Sc2ZnS (Cmcm)

This crystal was modelled from Sc2CuS (Cmcm) by replacing Cu by Zn.

Method
Structure relaxed by r2SCAN in the program VASP. Relaxed separately: PBEsol (VASP) and the machine-learned potential PET-OMat-S.

Computing times, on virtual CPUs of a shared Intel Xeon server
Method | k-points | One run
r2SCAN (VASP) | 11×11×11 | 6.1 min on 16 CPUs
PBEsol (VASP) | 11×11×11 | 2.7 min on 8 CPUs
PET-OMat-S | n/a | 1.1 s on 1 CPU
One run is the wall time to compute the 8-atom cell from scratch, at fixed geometry with those k-points, plus any analysis of its bands, orbitals and charges, which differs between methods.

The formation energy's elemental references include the S8 molecule. The density of states is a broadened average over interpolated bands, and can be 20% or more from the value at the Fermi level itself.

Structure
{"space_group": "Cmcm (No. 63)", "abc_angstrom": [3.715, 20.919, 3.823], "angles": [90, 90, 90], "sites": [["S", "4c", 0, 0.193, 0.75], ["Sc", "4c", 0, 0.072, 0.75], ["Sc", "4c", 0, 0.6835, 0.25], ["Zn", "4c", 0, 0.5405, 0.25]]}

Stability
At 0 K, PET-OMat-S finds no imaginary vibration in a supercell of 32 atoms.

Properties
Method | Formation energy (eV/atom) | Volume per atom (Å³) | Bulk modulus (GPa) | Density of states at E_F (states/eV per atom)
r2SCAN | −1.255 | 18.57 | n/a | 0.56
PBEsol | −1.169 | 17.97 | n/a | 0.62
PET-OMat-S | −1.110 | 18.73 | 85 | n/a

It has no band gap in r2SCAN, and the states at the Fermi level are mainly Sc d.